Relaxed structures: Pd12AuSn3

In Pd12AuSn3, every Sn atom was replaced by Ge, In or Pb. Each began in the structure of Pd12AuSn3, and the atoms and the lattice relaxed within its symmetry.

Pd12AuGe3 (P4/mmm), unstable to distortion according to a learned potential, relaxed in PBEsol (VASP):
{"group": "P4/mmm", "cell": {"a": 3.881, "c": 15.568}, "sites": [["Au", "1a", 0, 0, 0], ["Ge", "1b", 0, 0, 0.5], ["Ge", "2g", 0, 0, 0.2462], ["Pd", "1c", 0.5, 0.5, 0], ["Pd", "1d", 0.5, 0.5, 0.5], ["Pd", "2h", 0.5, 0.5, 0.2553], ["Pd", "4i", 0, 0.5, 0.1309], ["Pd", "4i", 0, 0.5, 0.3771]]}

Pd12AuIn3 (P4/mmm), relaxed in PBEsol (VASP):
{"group": "P4/mmm", "cell": {"a": 3.977, "c": 15.676}, "sites": [["Au", "1a", 0, 0, 0], ["In", "1b", 0, 0, 0.5], ["In", "2g", 0, 0, 0.249], ["Pd", "1c", 0.5, 0.5, 0], ["Pd", "1d", 0.5, 0.5, 0.5], ["Pd", "2h", 0.5, 0.5, 0.2474], ["Pd", "4i", 0, 0.5, 0.1234], ["Pd", "4i", 0, 0.5, 0.3738]]}

Pd12AuPb3 (P4/mmm), relaxed in PBEsol (VASP):
{"group": "P4/mmm", "cell": {"a": 4.02, "c": 15.959}, "sites": [["Au", "1a", 0, 0, 0], ["Pb", "1b", 0, 0, 0.5], ["Pb", "2g", 0, 0, 0.2445], ["Pd", "1c", 0.5, 0.5, 0], ["Pd", "1d", 0.5, 0.5, 0.5], ["Pd", "2h", 0.5, 0.5, 0.2476], ["Pd", "4i", 0, 0.5, 0.1203], ["Pd", "4i", 0, 0.5, 0.3729]]}

Pd12AuGe3 (P4/mmm), held on the lattice of Pd12AuSn3, relaxed in r2SCAN (VASP):
{"group": "P4/mmm", "cell": {"a": 4.006, "c": 15.922}, "sites": [["Au", "1a", 0, 0, 0], ["Ge", "1b", 0, 0, 0.5], ["Ge", "2g", 0, 0, 0.2418], ["Pd", "1c", 0.5, 0.5, 0], ["Pd", "1d", 0.5, 0.5, 0.5], ["Pd", "2h", 0.5, 0.5, 0.2572], ["Pd", "4i", 0, 0.5, 0.1325], ["Pd", "4i", 0, 0.5, 0.3788]]}

Pd12AuGe3 (P4/mmm), held on the lattice of Pd12AuSn3, relaxed in PBEsol (VASP):
{"group": "P4/mmm", "cell": {"a": 3.968, "c": 15.805}, "sites": [["Au", "1a", 0, 0, 0], ["Ge", "1b", 0, 0, 0.5], ["Ge", "2g", 0, 0, 0.2437], ["Pd", "1c", 0.5, 0.5, 0], ["Pd", "1d", 0.5, 0.5, 0.5], ["Pd", "2h", 0.5, 0.5, 0.256], ["Pd", "4i", 0, 0.5, 0.1313], ["Pd", "4i", 0, 0.5, 0.3778]]}
